SnPbSi2P2As2 (Cm)

This crystal was modelled from SnGePAs (Cm; itself made from GeP by substitution) by making a 2 + 2 superlattice of Sn and Pb (001) planes (on the ordered crystal's own axes), then replacing Ge by Si.

How was it computed?
The geometry is from PBEsol (420 eV cutoff) under symmetry constraints. Values from the machine-learned potential PET-MAD-S 1.6 follow a separate relaxation.

Computing times, on virtual CPUs of a shared Intel Xeon (Granite Rapids) server
Method | k-points | One run
PBEsol | 10×10×1 | 4.7 min on 1 CPU
r2SCAN | 10×10×1 | 2.1 min on 1 CPU
PET-MAD-S 1.6 | n/a | under 1 s on 1 CPU
One run is the wall time to compute the 16-atom cell from scratch, at fixed geometry with those k-points, plus any analysis of its bands, orbitals and charges, which differs between methods.

The relaxed crystal lies within 0.1 Å of the higher symmetry R3m. In a test of crystals so near a higher symmetry, about one in twenty had stopped over 1 meV per atom short of its minimum. The density of states is a broadened average over interpolated bands, and can be 20% or more from the value at the Fermi level itself. The formation energy's elemental references include orthorhombic P.

Where are the atoms?
data_SnPbSi2P2As2
_symmetry_space_group_name_H-M 'Cm'
_symmetry_Int_Tables_number 8
_cell_length_a 6.437
_cell_length_b 3.733
_cell_length_c 26.013
_cell_angle_alpha 90
_cell_angle_beta 94.73
_cell_angle_gamma 90
loop_
_atom_site_label
_atom_site_fract_x
_atom_site_fract_y
_atom_site_fract_z
P1 0.0777 0 0.1609
P2 0.5854 0 0.6815
P3 0.8312 0 0.4198
P4 0.3326 0 0.9217
Si1 0.3962 0 0.1166
Si2 0.9008 0 0.6294
Si3 0.1484 0 0.3731
Si4 0.6488 0 0.8729
As1 0.711 0 0.0594
As2 0.2178 0 0.5795
As3 0.4641 0 0.3209
As4 0.9641 0 0.8191
Pb1 0.7703 0 0.2405
Sn1 0.2731 0 0.746
Pb2 0.523 0 0.4959
Sn2 0.0207 0 0.9897

What does the calculation predict?
Property | Method and value
Formation energy (eV/atom) | PBEsol gives 0.004, PET-MAD-S 1.6 gives 0.057
Volume per atom (Å³) | PBEsol gives 19.46, PET-MAD-S 1.6 gives 21.04
Bulk modulus (GPa) | PET-MAD-S 1.6 gives 61
Density of states within 0.4 eV of E_F (states/eV per atom) | PBEsol gives 0.36

It has no band gap in PBEsol.

What is known of its stability?
At 0 K, PET-MAD-S 1.6 finds no imaginary vibration in a supercell of 64 atoms.